Relaxed structures: NbOI2

A uniaxial stress strained NbOI2 along [001]. Positive strain is tensile. Indices refer to the conventional cell of the ordered crystal (C2). The atoms and the rest of the lattice relaxed, so that the only stress is the imposed one.

NbOI2 (C2), relaxed in PBE+D3(BJ):
{"group": "C2", "cell": {"a": 15.155, "b": 3.892, "c": 7.511, "beta": 105.47}, "sites": [["I", "4c", 0.1293, 0.9969, 0.5682], ["I", "4c", 0.1564, 0.0008, 0.0868], ["Nb", "4c", 0.0007, 0.0283, 0.7916], ["O", "4c", 0.001, 0.5048, 0.786]]}

NbOI2 (C2), -1% uniaxial strain along [001], relaxed in PBE+D3(BJ):
{"group": "C2", "cell": {"a": 15.219, "b": 3.893, "c": 7.436, "beta": 105.26}, "sites": [["I", "4c", 0.1296, 0.9961, 0.5686], ["I", "4c", 0.1562, 0.0007, 0.0866], ["Nb", "4c", 0.0006, 0.029, 0.7913], ["O", "4c", 0.001, 0.5049, 0.7855]]}

NbOI2 (C2), -1% uniaxial strain along [001], relaxed in r2SCAN+rVV10:
{"group": "C2", "cell": {"a": 15.404, "b": 3.897, "c": 7.454, "beta": 105.16}, "sites": [["I", "4c", 0.1278, 0.9947, 0.568], ["I", "4c", 0.1544, 0.9995, 0.0855], ["Nb", "4c", 0.0005, 0.033, 0.7922], ["O", "4c", 0.0007, 0.5036, 0.7873]]}

NbOI2 (C2), -2% uniaxial strain along [001], relaxed in PBE+D3(BJ):
{"group": "C2", "cell": {"a": 15.28, "b": 3.894, "c": 7.361, "beta": 105.05}, "sites": [["I", "4c", 0.13, 0.9954, 0.5689], ["I", "4c", 0.156, 0.0005, 0.0864], ["Nb", "4c", 0.0005, 0.0298, 0.7908], ["O", "4c", 0.001, 0.5051, 0.7849]]}

NbOI2 (C2), -2% uniaxial strain along [001], relaxed in r2SCAN+rVV10:
{"group": "C2", "cell": {"a": 15.463, "b": 3.899, "c": 7.378, "beta": 104.96}, "sites": [["I", "4c", 0.1281, 0.9938, 0.5684], ["I", "4c", 0.1542, 0.9994, 0.0853], ["Nb", "4c", 0.0004, 0.0338, 0.7918], ["O", "4c", 0.0006, 0.5038, 0.7867]]}

NbOI2 (C2), -3% uniaxial strain along [001], relaxed in PBE+D3(BJ):
{"group": "C2", "cell": {"a": 15.338, "b": 3.896, "c": 7.286, "beta": 104.84}, "sites": [["I", "4c", 0.1305, 0.9943, 0.5694], ["I", "4c", 0.1558, 0.0003, 0.086], ["Nb", "4c", 0.0005, 0.031, 0.7903], ["O", "4c", 0.0006, 0.5051, 0.7839]]}

NbOI2 (C2), -3% uniaxial strain along [001], relaxed in r2SCAN+rVV10:
{"group": "C2", "cell": {"a": 15.519, "b": 3.901, "c": 7.303, "beta": 104.76}, "sites": [["I", "4c", 0.1285, 0.9929, 0.5687], ["I", "4c", 0.1541, 0.9995, 0.0851], ["Nb", "4c", 0.0004, 0.0346, 0.7913], ["O", "4c", 0.0005, 0.5038, 0.7859]]}

NbOI2 (C2), -3% uniaxial strain along [001], other dimensions held, relaxed in PBE+D3(BJ):
{"group": "C2", "cell": {"a": 15.124, "b": 3.891, "c": 7.286, "beta": 105.03}, "sites": [["I", "4c", 0.1322, 0.995, 0.5698], ["I", "4c", 0.1577, 0.0006, 0.0874], ["Nb", "4c", 0.0006, 0.0296, 0.7903], ["O", "4c", 0.001, 0.5056, 0.7839]]}

NbOI2 (C2), -3% uniaxial strain along [001], other dimensions held, relaxed in r2SCAN+rVV10:
{"group": "C2", "cell": {"a": 15.319, "b": 3.896, "c": 7.303, "beta": 104.92}, "sites": [["I", "4c", 0.1301, 0.9933, 0.5692], ["I", "4c", 0.1558, 0.9994, 0.0862], ["Nb", "4c", 0.0005, 0.0337, 0.7913], ["O", "4c", 0.0006, 0.5043, 0.7857]]}
